Relaxed structures from a DFT study of Nb on Al's site in AlN (P63mc)

They can include metastable forms and reference structures, such as a clean host or a free molecule. Learned potentials proposed many of the starting structures, and made any amorphous part.

A periodic cell (Al31N32Nb, charge -1, atomic moments summing to 2 μB), relaxed in r2SCAN:
64
Lattice="7.7677 2.6908 -4.9791 -1.5535 8.0724 -4.9791 7.7677 2.6908 4.9791" pbc="T T T"
N 4.659 9.847 -8.027
N 7.788 9.841 -8.019
Al 3.117 8.958 -7.46
Al 6.219 8.964 -7.458
N 4.649 6.277 -5.558
N 7.764 6.451 -5.6
N 3.161 8.956 -5.566
N 6.217 8.988 -5.567
N 9.356 8.979 -5.561
N 10.902 11.637 -5.555
Nb 7.769 4.289 -5.05
Al -0.052 7.192 -4.954
Al 3.087 7.171 -4.974
Al 6.205 7.199 -4.974
Al 9.323 7.196 -4.968
Al 7.786 9.845 -4.986
Al 4.68 9.861 -4.98
Al 10.887 9.868 -4.964
Al 12.488 12.58 -4.959
N 1.564 4.473 -3.073
N 4.658 4.475 -3.072
N 10.888 4.474 -3.064
N 3.112 7.166 -3.077
N 6.21 7.165 -3.078
N 9.313 7.175 -3.068
N 12.391 7.186 -3.108
N 4.664 9.841 -3.097
N 7.773 9.835 -3.098
N 10.868 9.857 -3.062
N 13.964 9.858 -3.077
N 7.775 4.501 -2.882
Al -0.002 3.609 -2.47
Al 3.107 3.571 -2.483
Al 6.223 3.57 -2.47
Al 9.326 3.568 -2.462
Al 1.57 6.263 -2.475
Al 4.665 6.27 -2.49
Al 10.858 6.273 -2.483
Al 3.124 8.954 -2.465
Al 6.217 8.957 -2.493
Al 9.317 8.96 -2.462
Al 12.42 8.961 -2.478
Al 7.763 6.29 -2.45
N 1.842 0.796 -0.701
N 13.692 6.181 -0.703
N 3.108 3.581 -0.584
N 6.204 3.583 -0.554
N 9.343 3.573 -0.551
N 4.655 6.267 -0.594
N 10.809 6.27 -0.594
N 6.217 8.9 -0.616
N 9.308 8.946 -0.568
N 7.753 6.269 -0.544
Al 3.193 1.79 0.012
Al 4.648 4.488 -0.009
Al 7.775 4.47 0.015
Al 10.908 4.48 -0.013
Al 6.199 7.153 0.009
Al 9.292 7.171 0.018
Al 12.338 7.173 0.005
N 10.911 4.49 1.872
N 7.767 4.466 1.968
Al 6.152 3.56 2.445
Al 9.383 3.557 2.441

A periodic cell (Al77N78Nb, charge +2), relaxed in r2SCAN:
156
Lattice="10.8748 2.6908 4.9791 6.2141 5.3816 -9.9581 -1.5535 8.0724 9.9581" pbc="T T T"
Al 7.819 6.249 -7.427
N 4.666 6.28 -5.56
N 7.764 6.281 -5.558
N 10.867 6.277 -5.558
Al 4.666 4.482 -4.961
Al 7.766 4.483 -4.954
Al 6.215 7.175 -4.952
Al 9.323 7.176 -4.954
Al 12.415 7.169 -4.963
N 4.665 4.487 -3.067
N 7.772 4.483 -3.059
N 6.218 7.174 -3.065
N 9.326 7.172 -3.06
N 12.427 7.174 -3.063
N 15.535 7.175 -3.076
N 7.77 9.86 -3.068
N 10.875 9.866 -3.072
N 13.982 9.866 -3.077
Al 3.118 3.592 -2.489
Al 6.217 3.586 -2.48
Al 4.664 6.281 -2.477
Al 7.77 6.278 -2.475
Al 10.876 6.274 -2.468
Al 13.973 6.269 -2.476
Al 15.483 8.939 -2.45
Al 6.217 8.967 -2.476
Al 9.324 8.967 -2.478
Al 12.416 8.966 -2.476
N 1.613 0.863 -0.609
N 3.105 3.586 -0.584
N 6.212 3.582 -0.579
N 4.659 6.281 -0.579
N 7.766 6.28 -0.576
N 10.879 6.276 -0.556
N 13.989 6.281 -0.581
N 6.216 8.971 -0.578
N 9.329 8.968 -0.58
N 12.435 8.973 -0.582
N 7.782 11.649 -0.586
N 4.66 11.665 -0.583
N 10.882 11.657 -0.583
N 13.987 11.657 -0.582
Al 3.187 1.812 0.02
Al 1.61 4.542 0.019
Al 4.672 4.492 0.007
Al 7.758 4.488 -0.002
Al 10.878 4.482 0.007
Al 3.114 7.189 0.009
Al 6.213 7.177 0.009
Al 9.316 7.181 -0.001
Al 12.441 7.183 -0.001
Al 4.662 9.855 0.01
Al 7.776 9.854 0.009
Al 10.879 9.868 0.01
Al 13.982 9.87 0.018
Al 6.237 12.48 0.021
Al 9.335 12.548 0.011
Al 12.431 12.551 0.01
N -0.001 1.794 1.891
N 3.107 1.793 1.903
N 1.553 4.485 1.901
N 4.654 4.485 1.904
N 7.753 4.489 1.904
N 3.108 7.177 1.906
N 6.21 7.178 1.908
N 9.31 7.184 1.906
N 12.44 7.184 1.905
N 4.66 9.869 1.906
N 7.763 9.868 1.908
N 10.874 9.865 1.91
N 13.988 9.868 1.911
N 6.213 12.558 1.904
N 9.319 12.557 1.909
N 12.428 12.551 1.909
N 15.539 12.554 1.912
N 10.875 4.484 1.965
Al 9.285 3.567 2.412
Al 10.875 6.32 2.411
Al 3.111 3.591 2.506
Al 6.2 3.584 2.493
Al 1.559 6.291 2.503
Al 4.659 6.28 2.499
Al 7.756 6.284 2.489
Al 3.109 8.969 2.5
Al 6.212 8.971 2.5
Al 9.317 8.983 2.493
Al 12.433 8.984 2.493
Al 4.66 11.652 2.508
Al 7.776 11.654 2.506
Al 10.874 11.659 2.498
Al 13.983 11.661 2.5
Al 9.332 14.344 2.504
Al 12.42 14.338 2.492
N 0 3.581 4.397
N 3.1 3.582 4.397
N 6.195 3.58 4.394
N 9.262 3.554 4.371
N 1.559 6.271 4.397
N 4.661 6.274 4.397
N 7.77 6.276 4.395
N 10.875 6.347 4.371
N 3.113 8.967 4.397
N 6.217 8.972 4.399
N 9.316 8.988 4.396
N 12.429 8.989 4.395
N 4.663 11.664 4.4
N 7.763 11.669 4.401
N 10.867 11.662 4.399
N 13.979 11.669 4.4
N 12.411 14.341 4.395
Nb 10.875 4.485 4.916
Al 1.556 4.483 4.997
Al 4.644 4.485 4.99
Al 7.689 4.504 4.999
Al 3.111 7.175 4.986
Al 6.201 7.183 4.986
Al 9.263 7.233 4.999
Al 1.569 9.868 4.976
Al 4.663 9.866 4.988
Al 7.758 9.882 4.994
Al 10.872 9.879 4.994
Al 12.417 12.546 4.992
Al 9.318 12.558 4.998
Al 13.959 15.171 4.999
N 0.005 7.161 6.884
N 3.109 7.174 6.885
N 6.217 7.173 6.883
N 9.321 7.176 6.882
N 1.569 9.871 6.883
N 4.668 9.868 6.885
N 7.769 9.869 6.893
N 10.877 9.867 6.894
N 9.323 12.555 6.901
N 12.427 12.554 6.893
Al 0.037 8.949 7.39
Al 1.566 6.268 7.472
Al 4.662 6.277 7.477
Al 7.761 6.283 7.485
Al 10.874 6.339 7.508
Al 3.125 8.965 7.469
Al 6.217 8.967 7.476
Al 9.32 8.982 7.482
Al 7.771 11.661 7.49
Al 10.875 11.66 7.488
N 3.125 8.96 9.371
N 6.22 8.962 9.375
N 9.326 8.961 9.378
N 7.77 11.658 9.402
N 10.877 11.658 9.4
Al 9.319 7.171 9.976
Al 4.677 9.861 9.965
Al 7.77 9.85 9.957
Al 10.881 9.852 9.958
N 4.661 9.866 11.866
N 7.766 9.852 11.863
Al 9.323 8.959 12.448

A periodic cell (Al77N78Nb, atomic moments summing to 1.5 μB), relaxed in r2SCAN:
156
Lattice="10.8748 2.6908 4.9791 6.2141 5.3816 -9.9581 -1.5535 8.0724 9.9581" pbc="T T T"
Al 7.767 6.282 -7.461
N 4.655 6.275 -5.558
N 7.771 6.278 -5.554
N 10.87 6.273 -5.552
Al 4.661 4.487 -4.968
Al 7.767 4.491 -4.963
Al 6.213 7.179 -4.985
Al 9.32 7.174 -4.965
Al 12.418 7.17 -4.964
N 4.665 4.486 -3.067
N 7.771 4.485 -3.06
N 6.215 7.178 -3.079
N 9.325 7.172 -3.062
N 12.426 7.173 -3.06
N 15.532 7.166 -3.064
N 7.771 9.859 -3.073
N 10.87 9.868 -3.067
N 13.971 9.866 -3.065
Al 3.111 3.589 -2.481
Al 6.216 3.586 -2.481
Al 4.666 6.281 -2.484
Al 7.764 6.282 -2.485
Al 10.875 6.274 -2.466
Al 13.98 6.276 -2.475
Al 6.216 8.968 -2.483
Al 9.322 8.966 -2.479
Al 12.422 8.969 -2.474
Al 15.538 8.971 -2.486
N 3.105 3.586 -0.577
N 6.216 3.586 -0.582
N 4.666 6.281 -0.581
N 7.766 6.281 -0.587
N 10.879 6.267 -0.555
N 13.985 6.278 -0.582
N 6.217 8.968 -0.58
N 9.329 8.959 -0.583
N 12.429 8.97 -0.579
N 7.799 11.623 -0.581
N 4.666 11.671 -0.575
N 10.884 11.652 -0.577
N 13.985 11.66 -0.578
Al 3.181 1.788 0.026
Al 1.583 4.547 0.024
Al 4.665 4.487 0.008
Al 7.761 4.491 0.002
Al 3.124 7.194 0.012
Al 6.217 7.176 0.011
Al 9.317 7.174 0.002
Al 12.439 7.18 0.004
Al 7.78 9.848 0.012
Al 4.667 9.87 0.013
Al 10.877 9.861 0.012
Al 13.984 9.867 0.009
Al 6.26 12.505 0.027
Al 9.335 12.551 0.011
Al 12.432 12.553 0.012
Al 10.879 4.483 0.06
N 3.12 1.795 1.917
N 1.558 4.496 1.913
N 4.654 4.49 1.906
N 7.746 4.493 1.893
N 3.113 7.181 1.911
N 6.214 7.177 1.912
N 9.305 7.188 1.894
N 12.449 7.191 1.895
N 4.664 9.869 1.912
N 7.765 9.868 1.91
N 10.875 9.862 1.913
N 13.99 9.873 1.909
N 12.428 12.548 1.91
N 6.22 12.551 1.917
N 9.323 12.556 1.912
N 15.538 12.559 1.913
N 0.001 1.795 1.953
N 10.878 4.483 2.017
Al 3.104 3.589 2.503
Al 6.2 3.588 2.503
Al 9.26 3.552 2.473
Al 1.559 6.286 2.504
Al 4.661 6.281 2.502
Al 7.768 6.279 2.498
Al 10.878 6.349 2.473
Al 3.112 8.972 2.502
Al 6.216 8.971 2.503
Al 9.315 8.978 2.505
Al 12.439 8.982 2.502
Al 4.663 11.663 2.505
Al 7.772 11.661 2.509
Al 10.874 11.657 2.504
Al 13.986 11.663 2.502
Al 9.327 14.348 2.51
Al 12.426 14.336 2.507
N 9.121 3.473 4.348
N 10.876 6.508 4.347
N -0.003 3.597 4.399
N 3.094 3.586 4.401
N 6.164 3.583 4.4
N 1.559 6.28 4.399
N 4.658 6.281 4.402
N 7.769 6.275 4.402
N 3.112 8.97 4.398
N 6.215 8.972 4.403
N 9.3 9.009 4.403
N 12.449 9.014 4.4
N 4.662 11.662 4.404
N 7.763 11.67 4.406
N 10.866 11.657 4.402
N 13.989 11.673 4.404
N 12.401 14.313 4.405
Nb 10.877 4.483 4.726
Al 1.548 4.484 4.987
Al 4.635 4.487 4.993
Al 7.697 4.477 5.004
Al 3.107 7.18 4.992
Al 6.21 7.178 4.991
Al 9.292 7.234 5.003
Al 1.565 9.871 4.983
Al 4.662 9.869 4.989
Al 7.756 9.887 4.999
Al 10.873 9.872 4.993
Al 12.417 12.537 4.998
Al 9.319 12.556 4.998
Al 13.944 15.193 5.005
N 0.009 7.153 6.874
N 3.11 7.177 6.892
N 6.214 7.176 6.889
N 9.314 7.183 6.891
N 1.58 9.874 6.873
N 4.672 9.868 6.885
N 7.769 9.874 6.9
N 10.876 9.868 6.897
N 9.322 12.556 6.901
N 12.425 12.551 6.901
Al 1.564 6.264 7.481
Al 4.663 6.277 7.484
Al 7.768 6.278 7.483
Al 10.874 6.277 7.471
Al 0.067 8.933 7.454
Al 3.126 8.971 7.482
Al 6.218 8.969 7.481
Al 9.322 8.971 7.483
Al 7.771 11.665 7.496
Al 10.871 11.66 7.495
N 0.205 8.857 9.328
N 3.16 8.964 9.379
N 6.229 8.965 9.377
N 9.327 8.969 9.376
N 7.777 11.664 9.406
N 10.871 11.662 9.405
Al 9.322 7.175 9.969
Al 4.689 9.867 9.974
Al 7.776 9.855 9.964
Al 10.879 9.855 9.964
N 7.766 9.842 11.855
N 4.668 9.866 11.875
Al 9.326 8.97 12.458

A periodic cell (Al77N78Nb, charge -2, atomic moments summing to 2.4 μB), relaxed in r2SCAN:
156
Lattice="10.8748 2.6908 4.9791 6.2141 5.3816 -9.9581 -1.5535 8.0724 9.9581" pbc="T T T"
Al 7.796 6.268 -7.426
N 4.633 6.27 -5.554
N 10.887 6.277 -5.551
N 7.804 6.261 -5.516
Al 4.65 4.487 -4.984
Al 6.213 7.176 -5.038
Al 9.336 7.179 -4.962
Al 12.453 7.186 -4.974
N 4.659 4.487 -3.081
N 7.764 4.479 -3.066
N 6.208 7.178 -3.106
N 9.325 7.182 -3.063
N 12.418 7.172 -3.066
N 7.763 9.878 -3.058
N 10.85 9.874 -3.061
N 15.513 7.138 -3.033
N 13.934 9.864 -3.033
Al 3.108 3.589 -2.483
Al 6.204 3.584 -2.495
Al 4.661 6.283 -2.504
Al 7.757 6.286 -2.514
Al 10.872 6.275 -2.481
Al 13.968 6.265 -2.482
Al 6.208 8.965 -2.499
Al 9.308 8.975 -2.474
Al 12.403 8.967 -2.475
Al 15.546 8.976 -2.518
N 3.134 3.603 -0.582
N 6.214 3.583 -0.601
N 4.669 6.28 -0.597
N 7.762 6.286 -0.617
N 10.867 6.272 -0.58
N 13.969 6.273 -0.587
N 6.217 8.958 -0.595
N 9.313 8.97 -0.58
N 12.404 8.968 -0.575
N 4.666 11.607 -0.613
N 7.751 11.651 -0.556
N 10.862 11.659 -0.572
N 13.968 11.664 -0.574
Al 3.152 1.803 0.013
Al 1.58 4.514 0.007
Al 4.674 4.491 0.009
Al 7.752 4.497 -0.031
Al 10.87 4.483 0.026
Al 3.123 7.182 0.006
Al 6.215 7.176 -0.005
Al 9.309 7.175 -0.004
Al 12.426 7.176 -0.001
Al 4.665 9.854 0
Al 7.758 9.867 0.014
Al 10.86 9.864 0.019
Al 13.97 9.862 -0.001
Al 6.152 12.612 0.029
Al 9.3 12.564 0.015
Al 12.417 12.557 0.014
N 7.731 4.507 1.84
N 3.135 1.794 1.92
N 1.562 4.5 1.913
N 4.657 4.487 1.91
N 10.864 4.476 1.94
N 3.112 7.18 1.907
N 6.201 7.183 1.891
N 9.308 7.17 1.881
N 12.447 7.182 1.88
N 4.662 9.868 1.905
N 7.771 9.856 1.916
N 10.865 9.858 1.918
N 13.974 9.867 1.902
N 6.229 12.544 1.942
N 15.525 12.548 1.901
N 9.325 12.558 1.919
N 12.421 12.551 1.912
N 0.051 1.819 2.193
Al 9.254 3.55 2.403
Al 3.101 3.586 2.504
Al 6.219 3.601 2.523
Al 1.557 6.284 2.494
Al 4.659 6.279 2.498
Al 7.755 6.278 2.481
Al 10.882 6.307 2.492
Al 9.316 8.946 2.521
Al 3.11 8.973 2.492
Al 6.211 8.97 2.495
Al 12.428 8.966 2.502
Al 4.659 11.668 2.503
Al 7.773 11.65 2.504
Al 10.872 11.653 2.507
Al 13.977 11.657 2.497
Al 12.447 14.347 2.528
Al 9.342 14.355 2.509
N 8.977 3.393 4.189
N 10.934 6.49 4.313
N -0.004 3.626 4.434
N 3.089 3.593 4.407
N 6.164 3.606 4.416
N 1.551 6.288 4.393
N 4.636 6.288 4.399
N 7.711 6.306 4.361
N 9.299 8.95 4.415
N 3.104 8.97 4.39
N 6.198 8.977 4.395
N 12.457 9.003 4.397
N 7.774 11.65 4.407
N 10.867 11.637 4.403
N 4.659 11.661 4.406
N 13.986 11.653 4.397
N 12.426 14.301 4.42
Nb 10.675 4.368 5
Al 1.547 4.498 5.003
Al 4.639 4.493 4.997
Al 7.783 4.515 5.007
Al 9.331 7.087 5
Al 3.093 7.183 4.998
Al 6.194 7.183 4.982
Al 10.866 9.836 4.98
Al 1.553 9.869 4.976
Al 4.652 9.871 4.985
Al 7.766 9.854 4.988
Al 6.221 12.546 4.992
Al 12.423 12.534 4.993
Al 9.326 12.553 4.986
Al 14.022 15.253 5.007
N -0.006 7.166 6.867
N 3.095 7.181 6.9
N 6.202 7.175 6.885
N 9.308 7.182 6.911
N 1.569 9.88 6.858
N 4.655 9.864 6.88
N 7.758 9.868 6.89
N 10.872 9.863 6.885
N 12.418 12.537 6.894
N 9.316 12.554 6.888
Al 1.536 6.289 7.509
Al 4.651 6.281 7.486
Al 7.762 6.271 7.483
Al 10.875 6.302 7.505
Al 0.031 8.962 7.476
Al 3.102 8.976 7.489
Al 6.205 8.965 7.467
Al 9.316 8.965 7.464
Al 7.763 11.659 7.474
Al 10.866 11.652 7.478
N 0.218 8.918 9.298
N 3.16 8.976 9.385
N 6.216 8.963 9.359
N 9.323 8.971 9.358
N 7.766 11.661 9.374
N 10.865 11.661 9.379
Al 7.769 9.851 9.935
Al 9.31 7.181 9.967
Al 4.687 9.872 9.979
Al 10.868 9.863 9.961
N 7.77 9.824 11.804
N 4.684 9.874 11.882
Al 9.317 8.962 12.445

A periodic cell (Al77N78Nb, charge -1, atomic moments summing to 2 μB), relaxed in r2SCAN:
156
Lattice="10.8748 2.6908 4.9791 6.2141 5.3816 -9.9581 -1.5535 8.0724 9.9581" pbc="T T T"
Al 7.762 6.276 -7.465
N 4.645 6.276 -5.553
N 10.876 6.276 -5.553
N 7.777 6.276 -5.55
Al 4.656 4.487 -4.977
Al 7.768 4.49 -4.972
Al 6.21 7.181 -5.003
Al 9.322 7.174 -4.969
Al 12.439 7.174 -4.97
N 4.665 4.484 -3.075
N 7.773 4.484 -3.067
N 6.215 7.177 -3.091
N 9.328 7.175 -3.066
N 12.423 7.176 -3.064
N 7.769 9.865 -3.069
N 10.864 9.87 -3.066
N 13.964 9.87 -3.069
N 15.527 7.162 -3.049
Al 3.11 3.586 -2.486
Al 6.216 3.586 -2.489
Al 4.666 6.279 -2.495
Al 7.765 6.284 -2.497
Al 10.876 6.275 -2.473
Al 13.98 6.279 -2.487
Al 6.212 8.966 -2.49
Al 9.317 8.969 -2.476
Al 12.42 8.969 -2.478
Al 15.538 8.968 -2.488
N 3.116 3.596 -0.584
N 6.218 3.586 -0.59
N 4.669 6.28 -0.591
N 7.768 6.281 -0.599
N 10.875 6.266 -0.565
N 13.978 6.28 -0.589
N 6.22 8.953 -0.587
N 9.325 8.96 -0.58
N 12.423 8.967 -0.58
N 4.666 11.599 -0.612
N 7.769 11.629 -0.565
N 10.876 11.653 -0.576
N 13.977 11.659 -0.582
Al 3.204 1.797 0.014
Al 1.565 4.525 0.012
Al 4.666 4.49 0.003
Al 7.762 4.493 -0.01
Al 3.12 7.183 0.006
Al 6.219 7.171 0.005
Al 9.318 7.172 0.004
Al 12.432 7.175 0.006
Al 4.666 9.849 0.002
Al 7.769 9.856 0.011
Al 10.872 9.861 0.013
Al 13.978 9.866 0.008
Al 6.176 12.569 0.023
Al 9.312 12.552 0.009
Al 12.428 12.554 0.012
Al 10.878 4.482 0.054
N 3.122 1.796 1.912
N 1.559 4.5 1.91
N 4.653 4.49 1.902
N 7.737 4.5 1.871
N 3.112 7.179 1.904
N 6.21 7.176 1.906
N 9.308 7.179 1.894
N 12.44 7.18 1.896
N 4.662 9.866 1.906
N 7.765 9.861 1.912
N 10.872 9.861 1.914
N 13.982 9.867 1.908
N 6.224 12.542 1.933
N 15.532 12.547 1.897
N 9.324 12.557 1.914
N 12.427 12.553 1.91
N -0.002 1.818 2.036
N 10.879 4.473 1.995
Al 3.1 3.589 2.497
Al 6.202 3.592 2.504
Al 9.256 3.557 2.467
Al 1.559 6.285 2.495
Al 4.658 6.28 2.499
Al 7.765 6.277 2.497
Al 10.873 6.32 2.508
Al 3.111 8.97 2.493
Al 6.212 8.971 2.498
Al 9.315 8.969 2.506
Al 12.433 8.971 2.502
Al 4.661 11.667 2.499
Al 7.77 11.658 2.502
Al 10.874 11.659 2.501
Al 13.982 11.659 2.499
Al 9.329 14.349 2.508
Al 12.438 14.345 2.526
N 9.031 3.489 4.297
N -0.004 3.609 4.407
N 3.086 3.586 4.398
N 6.139 3.588 4.399
N 1.559 6.282 4.391
N 4.65 6.285 4.4
N 7.751 6.29 4.398
N 10.868 6.487 4.36
N 3.112 8.97 4.388
N 6.21 8.976 4.398
N 9.298 9.007 4.403
N 12.448 9.005 4.398
N 4.66 11.661 4.404
N 7.767 11.668 4.405
N 10.871 11.659 4.4
N 13.984 11.654 4.399
N 12.431 14.323 4.419
Nb 10.89 4.34 4.826
Al 1.545 4.49 4.991
Al 4.622 4.49 4.993
Al 7.679 4.491 4.992
Al 3.101 7.183 4.992
Al 6.204 7.184 4.989
Al 9.303 7.215 4.994
Al 1.565 9.873 4.969
Al 4.659 9.871 4.984
Al 7.757 9.884 4.992
Al 10.874 9.868 4.985
Al 12.428 12.547 4.993
Al 9.322 12.558 4.991
Al 14.029 15.264 5
N 1.589 9.879 6.849
N 0.006 7.148 6.856
N 3.103 7.177 6.893
N 6.207 7.178 6.888
N 9.307 7.188 6.892
N 4.671 9.867 6.879
N 7.765 9.875 6.893
N 10.874 9.868 6.89
N 12.424 12.549 6.897
N 9.323 12.556 6.893
Al 0.072 8.934 7.439
Al 1.55 6.273 7.502
Al 4.657 6.28 7.486
Al 7.764 6.278 7.478
Al 10.872 6.297 7.481
Al 3.123 8.973 7.483
Al 6.217 8.971 7.477
Al 9.318 8.972 7.473
Al 7.772 11.665 7.487
Al 10.872 11.659 7.485
N 0.302 8.862 9.27
N 3.187 8.967 9.379
N 6.234 8.964 9.371
N 9.325 8.968 9.365
N 7.776 11.664 9.393
N 10.871 11.661 9.392
Al 9.317 7.175 9.963
Al 4.702 9.869 9.976
Al 7.778 9.857 9.958
Al 10.878 9.854 9.955
N 7.768 9.842 11.84
N 4.674 9.868 11.877
Al 9.324 8.96 12.449

A periodic cell (Al77N78Nb, charge +1, atomic moments summing to 0.8 μB), relaxed in r2SCAN:
156
Lattice="10.8748 2.6908 4.9791 6.2141 5.3816 -9.9581 -1.5535 8.0724 9.9581" pbc="T T T"
Al 7.778 6.268 -7.449
N 4.658 6.279 -5.555
N 7.765 6.28 -5.557
N 10.866 6.274 -5.552
Al 4.665 4.485 -4.964
Al 7.768 4.487 -4.959
Al 6.214 7.178 -4.966
Al 9.319 7.175 -4.961
Al 12.412 7.166 -4.961
N 4.666 4.489 -3.067
N 7.77 4.487 -3.059
N 6.214 7.179 -3.071
N 9.32 7.174 -3.06
N 12.424 7.173 -3.059
N 15.531 7.169 -3.068
N 7.768 9.862 -3.072
N 10.87 9.867 -3.068
N 13.971 9.864 -3.072
Al 3.117 3.593 -2.484
Al 6.217 3.588 -2.48
Al 4.664 6.283 -2.478
Al 7.763 6.282 -2.476
Al 10.87 6.276 -2.464
Al 13.975 6.273 -2.471
Al 6.216 8.97 -2.478
Al 9.32 8.969 -2.478
Al 12.414 8.967 -2.472
Al 15.506 8.956 -2.459
N 1.684 0.852 -0.63
N 3.112 3.591 -0.58
N 6.217 3.588 -0.58
N 4.665 6.283 -0.578
N 7.766 6.281 -0.578
N 10.877 6.272 -0.551
N 13.986 6.281 -0.579
N 6.217 8.972 -0.579
N 9.325 8.967 -0.58
N 12.43 8.972 -0.578
N 7.787 11.647 -0.586
N 4.666 11.672 -0.58
N 10.88 11.656 -0.58
N 13.984 11.661 -0.581
Al 3.18 1.804 0.023
Al 1.606 4.547 0.026
Al 4.671 4.492 0.01
Al 7.761 4.491 0.003
Al 10.878 4.484 0.039
Al 3.122 7.194 0.015
Al 6.216 7.18 0.013
Al 9.315 7.181 0.003
Al 12.439 7.183 0.005
Al 4.668 9.865 0.014
Al 7.775 9.86 0.01
Al 10.875 9.865 0.011
Al 13.98 9.871 0.015
Al 6.249 12.516 0.016
Al 9.334 12.555 0.01
Al 12.428 12.554 0.01
N -0.016 1.79 1.923
N 3.106 1.795 1.911
N 1.553 4.487 1.912
N 4.654 4.487 1.908
N 7.75 4.488 1.905
N 3.111 7.179 1.912
N 6.215 7.178 1.913
N 9.31 7.188 1.903
N 12.447 7.191 1.901
N 4.664 9.871 1.911
N 7.766 9.872 1.908
N 10.876 9.867 1.911
N 13.989 9.874 1.91
N 6.216 12.559 1.903
N 9.321 12.558 1.91
N 12.427 12.55 1.909
N 15.537 12.558 1.912
N 10.874 4.485 2.005
Al 9.269 3.557 2.438
Al 10.88 6.341 2.443
Al 3.107 3.589 2.507
Al 6.196 3.583 2.498
Al 1.559 6.287 2.505
Al 4.661 6.281 2.501
Al 7.764 6.282 2.492
Al 3.112 8.971 2.501
Al 6.217 8.973 2.501
Al 9.318 8.985 2.498
Al 12.437 8.987 2.5
Al 4.664 11.659 2.507
Al 7.772 11.661 2.506
Al 10.873 11.659 2.504
Al 13.983 11.664 2.503
Al 9.322 14.346 2.51
Al 12.417 14.335 2.502
N 9.184 3.5 4.374
N -0.002 3.59 4.398
N 3.097 3.585 4.401
N 6.177 3.579 4.398
N 1.557 6.278 4.4
N 4.662 6.279 4.4
N 7.777 6.274 4.398
N 10.906 6.42 4.354
N 3.113 8.97 4.398
N 6.218 8.971 4.401
N 9.314 8.994 4.399
N 12.444 9.003 4.4
N 4.663 11.664 4.402
N 7.764 11.667 4.404
N 10.866 11.659 4.404
N 13.987 11.673 4.404
N 12.403 14.324 4.403
Nb 10.83 4.472 4.827
Al 1.552 4.484 4.991
Al 4.638 4.488 4.993
Al 7.68 4.493 5.002
Al 3.109 7.178 4.989
Al 6.209 7.181 4.99
Al 9.295 7.228 4.993
Al 1.568 9.871 4.982
Al 4.665 9.868 4.989
Al 7.761 9.881 4.996
Al 10.876 9.875 4.995
Al 12.417 12.538 4.999
Al 9.317 12.556 5.001
Al 13.95 15.164 5.007
N 0.005 7.159 6.879
N 3.111 7.177 6.888
N 6.216 7.176 6.886
N 9.318 7.178 6.879
N 1.576 9.875 6.878
N 4.67 9.869 6.886
N 7.77 9.872 6.898
N 10.876 9.867 6.897
N 9.321 12.557 6.906
N 12.425 12.553 6.901
Al 0.057 8.942 7.425
Al 1.566 6.268 7.474
Al 4.663 6.278 7.48
Al 7.764 6.281 7.483
Al 10.866 6.299 7.488
Al 3.126 8.969 7.476
Al 6.217 8.97 7.479
Al 9.321 8.974 7.482
Al 7.767 11.664 7.494
Al 10.872 11.66 7.493
N 3.141 8.967 9.375
N 6.224 8.966 9.378
N 9.325 8.965 9.378
N 7.776 11.662 9.409
N 10.873 11.663 9.406
Al 9.319 7.173 9.972
Al 4.681 9.867 9.97
Al 7.771 9.854 9.963
Al 10.879 9.856 9.962
N 7.763 9.848 11.865
N 4.66 9.864 11.871
Al 9.325 8.965 12.453
